ZrAu3 (P63/mmc)

This crystal was modelled from ZrCu3 (P63/mmc) by replacing Cu by Au.

Structure relaxed by r2SCAN in our DFT code. Relaxed separately: the hybrid HSE06 (our DFT code) and PBEsol (our DFT code).

Computing times, on virtual CPUs of a shared AMD EPYC server
Method | k-points | One run
r2SCAN (our DFT code) | 8×8×9 | 71 s on 1 CPU
r2SCAN (VASP) | 8×8×9 | not given
PBEsol (our DFT code) | 8×8×9 | 48 s on 1 CPU
r2SCAN-L (VASP) | 8×8×9 | not given
r2SCAN+SOC (our DFT code) | 8×8×9 | 2.2 min on 4 CPUs
HSE06 (our DFT code) | 7×7×7 | 55 s on 8 CPUs
One run is the wall time to compute the 8-atom cell from scratch, at fixed geometry with those k-points, plus any analysis of its bands, orbitals and charges, which differs between methods.

The resistivity is only the part that phonons cause in a perfect, ordered crystal, by the Boltzmann equation with harmonic phonons and no thermal expansion. In tests, half of 74 compounds measured 1.1 to 2 times r2SCAN's value, or 1.2 to 2.1 times PBEsol's, in part from their defects. A quarter measured more, carbides often several times as much, and a few about a third less than was computed. Spin-orbit coupling is left out, and can matter with Au: in tests with Ta, W, Re, Ir and Pt, leaving it out put the resistivity 4 to 36% low. The mean over directions is the inverse of the mean conductivity, and is near a polycrystal's value. HSE06 tends to make a metal's bands too wide and its moments too large, so a GGA is often nearer to measurement.

data_ZrAu3
_symmetry_space_group_name_H-M 'P63/mmc'
_symmetry_Int_Tables_number 194
_cell_length_a 6.042
_cell_length_b 6.042
_cell_length_c 4.685
_cell_angle_alpha 90
_cell_angle_beta 90
_cell_angle_gamma 120
loop_
_atom_site_label
_atom_site_fract_x
_atom_site_fract_y
_atom_site_fract_z
Au1 0.3336 0.1668 0.25
Zr1 0.3333 0.6667 0.25

Formation energy (eV/atom): r2SCAN gives −0.457, HSE06 gives −0.409, PBEsol gives −0.460
Volume per atom (Å³): r2SCAN gives 18.51, HSE06 gives 18.47, PBEsol gives 17.98
Resistivity from phonons at 300 K (mean over directions), in μΩ cm: PBEsol gives 44.9
Bulk modulus (GPa): HSE06 gives 147, PBEsol gives 164

It has no band gap in r2SCAN. It has none in HSE06 either.

A sample of this composition has been made, with a cell that fits Pmmn (Palade et al., 2010).

At 0 K, PBEsol finds no imaginary vibration in a supercell of 96 atoms, though the machine-learned potential PET-MAD-S 1.6 finds almost no stiffness against one strain.